Relaxed structures: Cd2Zn3S5

Films of Cd2Zn3S5 with (11-20) faces were cut to different thicknesses. Each has the bulk's composition, and bare surfaces. Indices refer to the conventional cell of the ordered crystal (R3m). The in-plane lattice was held at the bulk's, and all atoms relaxed.

The (11-20) surface of Cd2Zn3S5 (R3m), 3.9 Å film, relaxed in PBEsol (Quantum ESPRESSO):
20
Lattice="16.3196 0.0002 0 -0.9341 6.6974 0 0 0 14.9531" pbc="T T F"
S 13.658 3.118 6.16
S 3.808 3.962 6.171
S 9.928 4.861 6.435
S 0.655 1.356 6.49
S 6.548 6.504 6.508
Zn 15.72 3.148 7.061
Zn 5.812 4.447 7.07
Cd 2.923 1.934 7.231
Cd 12.271 4.865 7.187
Zn 8.671 6.547 7.248
Zn 9.138 3.198 7.705
Cd 2.456 5.283 7.722
Cd 12.738 1.517 7.766
Zn 6.279 1.099 7.884
Zn 15.253 6.496 7.892
S 7.015 3.156 8.445
S 10.395 1.512 8.518
S 0.188 4.705 8.463
S 4.276 0.614 8.782
S 13.191 6.466 8.793

The (11-20) surface of Cd2Zn3S5 (R3m), 5.9 Å film, relaxed in PBEsol (Quantum ESPRESSO):
30
Lattice="16.3196 0.0002 0 -0.9341 6.6974 0 0 0 16.9062" pbc="T T F"
S 13.583 2.868 6.227
S 3.699 4.17 6.217
S 9.801 4.729 6.447
S 7.422 0.003 6.491
S 0.623 1.143 6.462
Cd 2.912 1.937 6.772
Cd 12.227 4.827 6.769
Zn 15.71 2.986 6.916
Zn 5.787 4.593 6.914
Zn 8.671 6.589 6.985
Zn 0.166 0.028 8.453
S 4.251 0.66 8.453
Zn 6.583 0.94 8.453
S 10.35 1.518 8.453
Cd 12.884 1.846 8.453
S 6.919 3.291 8.453
Zn 9.259 3.665 8.453
S 0.176 4.534 8.453
Cd 2.727 4.903 8.453
S 13.217 6.369 8.453
Zn 8.671 6.589 9.922
Zn 15.71 2.986 9.99
Zn 5.787 4.593 9.992
Cd 2.912 1.937 10.134
Cd 12.227 4.827 10.137
S 7.422 0.003 10.415
S 0.623 1.143 10.444
S 9.801 4.729 10.459
S 13.583 2.868 10.679
S 3.699 4.17 10.689

The (11-20) surface of Cd2Zn3S5 (R3m), 7.8 Å film, relaxed in PBEsol (Quantum ESPRESSO):
40
Lattice="16.3196 0.0002 0 -0.9341 6.6974 0 0 0 18.8592" pbc="T T F"
S 13.587 2.947 6.116
S 3.757 4.077 6.103
S 0.591 1.204 6.508
S 9.806 4.753 6.454
S 6.479 6.627 6.543
Cd 2.887 1.945 6.899
Cd 12.22 4.825 6.88
Zn 15.658 3.031 6.975
Zn 5.772 4.525 6.984
Zn 8.638 6.546 7.132
Cd 12.823 1.807 8.21
Cd 2.664 4.936 8.187
Zn 0.095 0.022 8.408
Zn 6.523 0.923 8.406
Zn 9.249 3.597 8.357
S 4.209 0.644 8.535
S 10.325 1.486 8.534
S 6.93 3.247 8.485
S 0.158 4.574 8.455
S 13.169 6.377 8.54
S 13.636 3.029 10.319
S 3.742 3.993 10.324
S 9.858 4.835 10.325
S 0.625 1.225 10.404
S 6.463 6.596 10.375
Zn 9.716 0.248 10.502
Zn -0.372 3.371 10.451
Zn 6.056 4.272 10.453
Cd 12.356 5.156 10.65
Cd 3.131 1.587 10.672
Zn 9.105 3.197 11.727
Zn 6.239 1.176 11.875
Zn 15.19 6.38 11.884
Cd 12.687 1.476 11.979
Cd 2.42 5.294 11.96
S 6.946 3.278 12.316
S 10.273 1.405 12.405
S 0.124 4.553 12.352
S 13.12 6.295 12.743
S 4.224 0.728 12.756
